Relaxed structures: MnPdP

Films of MnPdP with (100) faces were cut to different thicknesses. Each has the bulk's composition, and bare surfaces. Indices refer to the conventional cell of the ordered crystal (P4/nmm). The in-plane lattice was held at the bulk's, and all atoms relaxed.

The (100) surface of MnPdP (P4/nmm), 3.6 Å film, spin-polarized, relaxed in r2SCAN:
6
Lattice="3.6742 0 0 0 5.9181 0 0 0 14.8133" pbc="T T F"
Mn 0 0.13 6.252
P 1.837 4.48 6.447
Pd 1.837 2.083 6.907
Pd 0 3.835 7.906
P 0 1.438 8.366
Mn 1.837 5.788 8.561

The (100) surface of MnPdP (P4/nmm), 3.6 Å film, spin-polarized, relaxed in PBEsol:
6
Lattice="3.6266 0 0 0 5.8476 0 0 0 14.8133" pbc="T T F"
Mn 0 0.105 6.286
P 1.813 4.484 6.477
Pd 1.813 2.062 6.899
Pd 0 3.786 7.914
P 0 1.364 8.336
Mn 1.813 5.742 8.528

The (100) surface of MnPdP (P4/nmm), 5.4 Å film, spin-polarized, relaxed in r2SCAN:
9
Lattice="3.6742 0 0 0 5.9181 0 0 0 16.6266" pbc="T T F"
Mn 0 0.098 6.187
P 1.837 4.49 6.388
Pd 1.837 2.162 6.796
P 0 1.405 8.313
Pd 0 3.797 8.313
Mn 1.837 5.832 8.313
Pd 1.837 2.162 9.83
P 1.837 4.49 10.239
Mn 0 0.098 10.44

The (100) surface of MnPdP (P4/nmm), 5.4 Å film, spin-polarized, relaxed in PBEsol:
9
Lattice="3.6266 0 0 0 5.8476 0 0 0 16.6266" pbc="T T F"
P 1.813 4.485 6.459
Mn 0 5.825 6.454
Pd 1.813 2.197 6.839
P 0 1.343 8.313
Pd 0 3.786 8.313
Mn 1.813 5.795 8.313
Pd 1.813 2.197 9.787
P 1.813 4.485 10.167
Mn 0 5.825 10.173

The (100) surface of MnPdP (P4/nmm), 7.3 Å film, spin-polarized, relaxed in r2SCAN:
12
Lattice="3.6742 0 0 0 5.9181 0 0 0 18.4398" pbc="T T F"
Mn 0 0.077 6.174
P 1.837 4.527 6.292
Pd 1.837 2.233 6.851
P 0 1.398 8.237
Mn 1.837 5.839 8.267
Pd 0 3.772 8.384
Pd 1.837 2.146 10.056
Mn 0 0.08 10.172
P 1.837 4.52 10.202
Pd 0 3.685 11.588
P 0 1.391 12.148
Mn 1.837 5.842 12.266

The (100) surface of MnPdP (P4/nmm), 7.3 Å film, spin-polarized, relaxed in PBEsol:
12
Lattice="3.6266 0 0 0 5.8476 0 0 0 18.4398" pbc="T T F"
P 1.813 4.462 6.439
Mn 0 5.79 6.442
Pd 1.813 2.19 6.904
P 0 1.339 8.273
Mn 1.813 5.789 8.314
Pd 0 3.719 8.399
Pd 1.813 2.129 10.041
Mn 0 0.059 10.125
P 1.813 4.508 10.166
Pd 0 3.657 11.536
Mn 1.813 0.058 11.998
P 0 1.386 12.001

The (100) surface of MnPdP (P4/nmm), 9.1 Å film, spin-polarized, relaxed in r2SCAN:
15
Lattice="3.6742 0 0 0 5.9181 0 0 0 20.2531" pbc="T T F"
Mn 0 0.067 6.127
P 1.837 4.538 6.221
Pd 1.837 2.26 6.869
P 0 1.364 8.166
Mn 1.837 5.825 8.222
Pd 0 3.716 8.483
Mn 0 0.091 10.127
Pd 1.837 2.155 10.127
P 1.837 4.504 10.127
Pd 0 3.716 11.77
Mn 1.837 5.825 12.031
P 0 1.364 12.087
Pd 1.837 2.26 13.384
P 1.837 4.538 14.032
Mn 0 0.067 14.126

The (100) surface of MnPdP (P4/nmm), 9.1 Å film, spin-polarized, relaxed in PBEsol:
15
Lattice="3.6266 0 0 0 5.8476 0 0 0 20.2531" pbc="T T F"
P 1.813 4.481 6.413
Mn 0 5.79 6.442
Pd 1.813 2.232 6.933
P 0 1.338 8.266
Mn 1.813 5.806 8.293
Pd 0 3.715 8.458
Mn 0 0.065 10.127
Pd 1.813 2.178 10.127
P 1.813 4.515 10.127
Pd 0 3.715 11.795
P 0 1.338 11.987
Mn 1.813 5.806 11.96
Pd 1.813 2.232 13.32
P 1.813 4.481 13.84
Mn 0 5.79 13.811
